Relaxed structures: Ca2PI

In Ca2PI, every Ca atom was replaced by Mg, Sr or Ba. Each began in the structure of Ca2PI, and the atoms and the lattice relaxed within its symmetry.

Ca2PI (R-3m), relaxed in LDA (GPAW):
{"group": "R-3m", "cell": {"a": 4.198, "c": 21.606}, "sites": [["Ca", "6c", 0, 0, 0.2311], ["I", "3a", 0, 0, 0], ["P", "3b", 0, 0, 0.5]]}

Ca2PI (R-3m), relaxed in BLYP+D3(BJ) (SIESTA):
{"group": "R-3m", "cell": {"a": 4.23, "c": 21.776}, "sites": [["Ca", "6c", 0, 0, 0.231], ["I", "3a", 0, 0, 0], ["P", "3b", 0, 0, 0.5]]}

Mg2PI (R-3m), relaxed in LDA (GPAW):
{"group": "R-3m", "cell": {"a": 3.936, "c": 20.067}, "sites": [["I", "3a", 0, 0, 0], ["Mg", "6c", 0, 0, 0.2249], ["P", "3b", 0, 0, 0.5]]}

Mg2PI (R-3m), relaxed in BLYP+D3(BJ) (SIESTA):
{"group": "R-3m", "cell": {"a": 3.964, "c": 20.161}, "sites": [["I", "3a", 0, 0, 0], ["Mg", "6c", 0, 0, 0.225], ["P", "3b", 0, 0, 0.5]]}

Sr2PI (R-3m), relaxed in LDA (GPAW):
{"group": "R-3m", "cell": {"a": 4.421, "c": 22.783}, "sites": [["I", "3a", 0, 0, 0], ["P", "3b", 0, 0, 0.5], ["Sr", "6c", 0, 0, 0.2327]]}

Sr2PI (R-3m), relaxed in BLYP+D3(BJ) (SIESTA):
{"group": "R-3m", "cell": {"a": 4.469, "c": 23.208}, "sites": [["I", "3a", 0, 0, 0], ["P", "3b", 0, 0, 0.5], ["Sr", "6c", 0, 0, 0.2324]]}

Ba2PI (R-3m), relaxed in LDA (GPAW):
{"group": "R-3m", "cell": {"a": 4.641, "c": 24.248}, "sites": [["Ba", "6c", 0, 0, 0.2346], ["I", "3a", 0, 0, 0], ["P", "3b", 0, 0, 0.5]]}

Ba2PI (R-3m), relaxed in BLYP+D3(BJ) (SIESTA):
{"group": "R-3m", "cell": {"a": 4.697, "c": 24.97}, "sites": [["Ba", "6c", 0, 0, 0.2337], ["I", "3a", 0, 0, 0], ["P", "3b", 0, 0, 0.5]]}

Sr2PI (R-3m), held on the lattice of Ca2PI, relaxed in LDA (GPAW):
{"group": "R-3m", "cell": {"a": 4.198, "c": 21.606}, "sites": [["I", "3a", 0, 0, 0], ["P", "3b", 0, 0, 0.5], ["Sr", "6c", 0, 0, 0.2356]]}

Sr2PI (R-3m), held on the lattice of Ca2PI, relaxed in BLYP+D3(BJ) (SIESTA):
{"group": "R-3m", "cell": {"a": 4.23, "c": 21.775}, "sites": [["I", "3a", 0, 0, 0], ["P", "3b", 0, 0, 0.5], ["Sr", "6c", 0, 0, 0.2352]]}
